Tetragonal CsZn4P2As from first principles

The starting structure is a calculated one, made by putting other elements into a structure from the Materials Project or the Crystallography Open Database and relaxing it with the learned potential PET-OMat.

PBEsol: plane-wave DFT (VASP), gave the structure
HSE06: hybrid DFT (VASP), at the PBEsol geometry
PET-OMat-S: machine-learned potential, relaxed for itself

Computing times, on virtual CPUs of a shared Intel Xeon server
Method | k-points | One run
PBEsol (VASP) | 9×9×4 | not given
r2SCAN (GPAW) | 9×9×4 | 4.3 min on 6 CPUs
MS0 (VASP) | 9×9×4 | not given
HSE06 (VASP) | 8×8×4 | not given
B3LYP (VASP) | 4×4×2 | not given
PET-OMat-S | n/a | under 1 s on 1 CPU
One run is the wall time to compute the 8-atom cell from scratch, at fixed geometry with those k-points, plus any analysis of its bands, orbitals and charges, which differs between methods. HSE06 (VASP) takes its exact exchange from every second k-point along each axis. Semilocal runs correct the energies, forces and stresses of B3LYP (VASP) for a coarse k-mesh, and a single run's time leaves them out.

The formation energy's elemental references include orthorhombic P.

The crystal is tetragonal (P4/mmm). Its primitive cell in JSON:
{"lattice_angstrom": [[4.0618, 0.0, 0.0], [0.0, 4.0618, 0.0], [0.0, 0.0, 10.3822]], "species": ["P", "P", "Zn", "Zn", "Zn", "Zn", "As", "Cs"], "fractional": [[0.5, 0.5, 0.2179], [0.5, 0.5, 0.7821], [0.0, 0.5, 0.3408], [0.0, 0.5, 0.6592], [0.5, 0.0, 0.3408], [0.5, 0.0, 0.6592], [0.0, 0.0, 0.5], [0.0, 0.0, 0.0]]}

Band gap (eV): PBEsol gives 0.11, HSE06 gives 1.02
Formation energy (eV/atom): PBEsol gives −0.287, PET-OMat-S gives −0.314
Volume per atom (Å³): PBEsol gives 21.41, PET-OMat-S gives 22.94
Bulk modulus (GPa): PBEsol gives 41, PET-OMat-S gives 39
Shear modulus (GPa): PBEsol gives 26, PET-OMat-S gives 23

The PBEsol gap is so narrow that the bands may be crossed or inverted.

At 0 K, local-orbital LDA in the program SIESTA finds no imaginary vibration at the zone centre.